Relaxed structures: SnSi3C4

Biaxial strain was applied to SnSi3C4 in the (0001) plane. Positive strain is tensile. Indices refer to the conventional cell of the ordered crystal (P3m1). The atoms and the rest of the lattice relaxed, so that the only stress is the imposed one.

SnSi3C4 (P3m1), +1% biaxial strain in the (0001) plane, relaxed in PBEsol (VASP):
{"group": "P3m1", "cell": {"a": 3.231, "c": 10.508}, "sites": [["C", "1a", 0, 0, 0.2705], ["C", "1b", "1/3", "2/3", 0.5054], ["C", "1b", "1/3", "2/3", 0.9767], ["C", "1c", "2/3", "1/3", 0.7441], ["Si", "1b", "1/3", "2/3", 0.3254], ["Si", "1b", "1/3", "2/3", 0.8009], ["Si", "1c", "2/3", "1/3", 0.5636], ["Sn", "1a", 0, 0, 0.0615]]}

SnSi3C4 (P3m1), +2% biaxial strain in the (0001) plane, relaxed in PBEsol (VASP):
{"group": "P3m1", "cell": {"a": 3.263, "c": 10.482}, "sites": [["C", "1a", 0, 0, 0.2705], ["C", "1b", "1/3", "2/3", 0.5056], ["C", "1b", "1/3", "2/3", 0.9774], ["C", "1c", "2/3", "1/3", 0.7445], ["Si", "1b", "1/3", "2/3", 0.3251], ["Si", "1b", "1/3", "2/3", 0.8009], ["Si", "1c", "2/3", "1/3", 0.5634], ["Sn", "1a", 0, 0, 0.0607]]}

SnSi3C4 (P3m1), +3% biaxial strain in the (0001) plane, relaxed in PBEsol (VASP):
{"group": "P3m1", "cell": {"a": 3.295, "c": 10.456}, "sites": [["C", "1a", 0, 0, 0.2705], ["C", "1b", "1/3", "2/3", 0.5057], ["C", "1b", "1/3", "2/3", 0.9781], ["C", "1c", "2/3", "1/3", 0.7448], ["Si", "1b", "1/3", "2/3", 0.3247], ["Si", "1b", "1/3", "2/3", 0.8009], ["Si", "1c", "2/3", "1/3", 0.5632], ["Sn", "1a", 0, 0, 0.06]]}

SnSi3C4 (P3m1), +3% biaxial strain in the (0001) plane, other dimensions held, relaxed in PBEsol (VASP):
{"group": "P3m1", "cell": {"a": 3.295, "c": 10.536}, "sites": [["C", "1a", 0, 0, 0.2704], ["C", "1b", "1/3", "2/3", 0.5055], ["C", "1b", "1/3", "2/3", 0.9777], ["C", "1c", "2/3", "1/3", 0.7446], ["Si", "1b", "1/3", "2/3", 0.325], ["Si", "1b", "1/3", "2/3", 0.8012], ["Si", "1c", "2/3", "1/3", 0.5635], ["Sn", "1a", 0, 0, 0.0602]]}
